Relaxed structures: NbC

In NbC, every Nb atom was replaced by Al, V, Ga or Ta. Each began in the structure of NbC, and the atoms and the lattice relaxed within its symmetry.

AlC (P63/mmc), unstable to distortion according to a learned potential, relaxed in PBE (VASP):
{"group": "P6_3/mmc", "cell": {"a": 3.487, "c": 4.395}, "sites": [["Al", "2d", "1/3", "2/3", 0.75], ["C", "2c", "1/3", "2/3", 0.25]]}

VC (P63/mmc), relaxed in PBE (VASP):
{"group": "P6_3/mmc", "cell": {"a": 3.461, "c": 4.081}, "sites": [["C", "2c", "1/3", "2/3", 0.25], ["V", "2d", "1/3", "2/3", 0.75]]}

GaC (P63/mmc), unstable to distortion according to a learned potential, relaxed in PBE (VASP) (doubtful):
{"group": "P6_3/mmc", "cell": {"a": 3.464, "c": 4.915}, "sites": [["C", "2c", "1/3", "2/3", 0.25], ["Ga", "2d", "1/3", "2/3", 0.75]]}

TaC (P63/mmc), relaxed in PBE (VASP):
{"group": "P6_3/mmc", "cell": {"a": 3.713, "c": 4.422}, "sites": [["C", "2c", "1/3", "2/3", 0.25], ["Ta", "2d", "1/3", "2/3", 0.75]]}

GaC (P63/mmc), held on the lattice of NbC, relaxed in PBE (VASP):
{"group": "P6_3/mmc", "cell": {"a": 3.705, "c": 4.442}, "sites": [["C", "2c", "1/3", "2/3", 0.25], ["Ga", "2d", "1/3", "2/3", 0.75]]}
